Crystal record: RbIF6 (R-3)

RbIF6 was built from CsIF6 (R-3) by replacing Cs by Rb.

The geometry is from r2SCAN (our DFT code, 500 eV cutoff) under symmetry constraints. Single-point runs followed with the hybrid HSE06 (Quantum ESPRESSO). Values from PBEsol (our DFT code) follow a separate relaxation.

Computing times, on virtual CPUs of a shared AMD EPYC server
Method | k-points | One run
r2SCAN (our DFT code) | 5×5×5 | 24 s on 1 CPU
PBEsol (our DFT code) | 5×5×5 | 15 s on 1 CPU
r2SCAN+D3(BJ)-ATM (our DFT code) | 5×5×5 | 11 s on 1 CPU
HSE06 (Quantum ESPRESSO) | 3×3×3 | not given
DD-RSH-CAM (our DFT code) | 3×3×3 | 27 s on 1 CPU
HSE06+BSE (VASP) | 7×7×7 | not given
One run is the wall time to compute the 8-atom cell from scratch, at fixed geometry with those k-points, plus any analysis of its bands, orbitals and charges, which differs between methods. One run of DD-RSH-CAM (our DFT code) leaves out the run for its permittivity. The time of a method with +BSE in its name includes its semilocal bands and screening, but not the run whose gap it borrows.

The HSE06 k-mesh misses a band edge, which was reached by a step of 0.08 eV along the r2SCAN bands. Spin-orbit coupling is left out of the properties listed below, though the crystal holds I. The formation energy's elemental references include the I2 molecule.

Band gap (eV): r2SCAN gives 4.32, HSE06 gives 5.01, PBEsol gives 4.02
Formation energy (eV/atom): r2SCAN gives −2.060, PBEsol gives −2.021
Volume per atom (Å³): r2SCAN gives 16.87, PBEsol gives 17.70
Bulk modulus (GPa): PBEsol gives 11
Harmonic-mean electron mass (m_e): r2SCAN gives 2.593, PBEsol gives 2.750
Mean electronic permittivity: r2SCAN gives 2.35, PBEsol gives 2.35

In r2SCAN the gap is indirect; the valence edge is mainly F p and I s; the conduction edge is mainly I p and F p. The hybrid DD-RSH-CAM in our DFT code disagrees on the band gap, giving 7.76 eV. Excitons were added by the Bethe-Salpeter equation (HSE06+BSE, in VASP), on PBEsol bands moved rigidly to the gap of HSE06. In tests, such excitons' binding energies lay up to 35% above those of published calculations. The ions are held still. In a polar crystal their screening weakens the real binding, at times severalfold if it is well under 1 eV. The equation's k-mesh and limited bands can put its refractive index 5% off, or 10% near the absorption edge. HSE06's gap is often 1 to 3 eV too narrow in a wide-gap crystal, and about 1 eV in a thin film, which puts the excitons too low by as much, and an index up to 15% too high. In HSE06+BSE, the lowest direct exciton's binding energy is 2.20 eV, the lowest bright exciton's energy is 2.86 eV and the mean refractive index at 589 nm is 1.77. The binding energy counts from the smallest direct gap, and that exciton is bright.

At 0 K, r2SCAN finds it unstable, with imaginary vibration at the zone centre (down to 87i cm⁻¹), though PBEsol in the program Quantum ESPRESSO finds no imaginary vibration at the zone centre.

data_RbIF6
_symmetry_space_group_name_H-M 'R-3'
_symmetry_Int_Tables_number 148
_cell_length_a 7.731
_cell_length_b 7.731
_cell_length_c 7.822
_cell_angle_alpha 90
_cell_angle_beta 90
_cell_angle_gamma 120
loop_
_atom_site_label
_atom_site_fract_x
_atom_site_fract_y
_atom_site_fract_z
F1 0.2765 0.4379 0.0129
I1 0 0 0.5
Rb1 0 0 0

I has 6 F at 2.00 Å.